Crystal record: Rb2HSeI (P21/m)

This crystal was derived from K2HSBr (P21/m) by replacing Br by I, then replacing S by Se, then replacing K by Rb.

We optimised the atoms and lattice with plane-wave r2SCAN in our DFT code, keeping the symmetry. We then ran the hybrid HSE06 (our DFT code) on the result. For comparison we relaxed it with PBEsol (our DFT code).

Computing times, on virtual CPUs of a shared AMD EPYC server
Method | k-points | One run
r2SCAN (our DFT code) | 4×5×3 | 76 s on 1 CPU
PBEsol (our DFT code) | 4×5×3 | 40 s on 1 CPU
r2SCAN+D3(BJ) (VASP) | 4×5×3 | not given
TASK (VASP) | 4×5×3 | not given
HSE06 (our DFT code) | 2×3×2 | 55 s on 1 CPU
HISS (our DFT code) | 2×3×2 | 74 s on 1 CPU
One run is the wall time to compute the 10-atom cell from scratch, at fixed geometry with those k-points, plus any analysis of its bands, orbitals and charges, which differs between methods.

Spin-orbit coupling is left out of the properties listed below, though the crystal holds I. The formation energy's elemental references include the I2 molecule.

The crystal is monoclinic (P21/m). Its primitive cell in fractional coordinates:
a, b, c = 7.284, 5.33, 9.838 Å; α, β, γ = 90°, 97.39°, 90°
H 0.6387 0.75 0.7519
H 0.3613 0.25 0.2481
Se 0.7703 0.75 0.8782
Se 0.2297 0.25 0.1218
Rb 0.2217 0.75 0.3622
Rb 0.7783 0.25 0.6378
Rb 0.2686 0.75 0.8917
Rb 0.7314 0.25 0.1083
I 0.7246 0.75 0.3719
I 0.2754 0.25 0.6281

Property | r2SCAN | HSE06 | PBEsol
Band gap (eV) | 3.54 | 4.01 | 2.93
Formation energy (eV/atom) | −1.235 | n/a | −1.070
Volume per atom (Å³) | 37.88 | n/a | 36.13
Mean static permittivity | 5.3 | n/a | 5.9
Bulk modulus (GPa) | n/a | n/a | 11
Harmonic-mean electron mass (m_e) | 0.363 | n/a | 0.331

In r2SCAN the gap is direct; the valence edge is mainly Se p. TASK in the program VASP disagrees on the harmonic-mean electron mass, giving 0.781 m_e. The machine-learned potential PET-OMAD-S+D3(BJ) disagrees on the volume per atom, giving 31.73 Å³. The cohesive energies that follow leave out zero-point motion and spin-orbit coupling. Auxiliary-field quantum Monte Carlo (AFQMC, in our DFT code with VASP) gives a cohesive energy of 2.77 ± 0.10 eV/atom at the r2SCAN geometry, while PBEsol gives 2.71, r2SCAN gives 2.70, Hartree-Fock gives 1.94 and the RPA on Hartree-Fock's orbitals gives 2.60.

At 0 K, r2SCAN finds no imaginary vibration at the zone centre.